CaMgSi3 (Pmn21)

This crystal was built from Mg2C3 (Pnnm) by replacing 50% of the Mg by Ca in an ordered pattern, then replacing C by Si.

The geometry is from r2SCAN (our DFT code, 500 eV cutoff) under symmetry constraints. Values from PBEsol (our DFT code), the machine-learned potential PET-MAD-S 1.6 and TM (VASP) follow a separate relaxation.

Computing times, on virtual CPUs of a shared Intel Xeon server
Method | k-points | One run
r2SCAN (our DFT code) | 5×4×7 | 2.4 min on 1 CPU
r2SCAN (VASP) | 5×4×7 | not given
PBEsol (our DFT code) | 5×4×7 | 85 s on 1 CPU
r2SCAN (Quantum ESPRESSO) | 5×4×7 | not given
TM (VASP) | 5×4×7 | not given
HSE06 (our DFT code) | 5×4×7 | 2.7 min on 4 CPUs
PET-MAD-S 1.6 | n/a | under 1 s on 1 CPU
One run is the wall time to compute the 10-atom cell from scratch, at fixed geometry with those k-points, plus any analysis of its bands, orbitals and charges, which differs between methods.

An atom moved by 1.2 Å as the cell relaxed, so its bonds may not be those that it was built with. The cell's proportions changed by 36% as it relaxed. TM is Tao and Mo's meta-GGA, which comes from an expansion of the density matrix.

The crystal is orthorhombic (Pmn21). Its primitive cell in POSCAR format:
CaMgSi3
1.0
8.1185 0 0
0 6.6967 0
0 0 4.1476
Si Ca Mg
6 2 2
Direct
0.1408 0.1306 0
0.3592 0.6306 0.5
0.3209 0.8382 0
0.8642 0.0273 0
0.6358 0.5273 0.5
0.1791 0.3382 0.5
0.5085 0.2509 0
0.9915 0.7509 0.5
0.6444 0.753 0
0.8556 0.253 0.5

Method | Formation energy (eV/atom) | Volume per atom (Å³) | Bulk modulus (GPa) | Highest TO phonon at Γ (cm⁻¹)
r2SCAN | −0.108 | 22.55 | n/a | n/a
PBEsol | −0.101 | 22.17 | n/a | 440
PET-MAD-S 1.6 | −0.116 | 22.65 | 52 | 451
TM | −0.094 | 21.90 | n/a | n/a

It has no band gap in r2SCAN. It has none in HSE06 either.

At 0 K, PBEsol finds it unstable, with imaginary vibration at the zone centre (down to 39i cm⁻¹).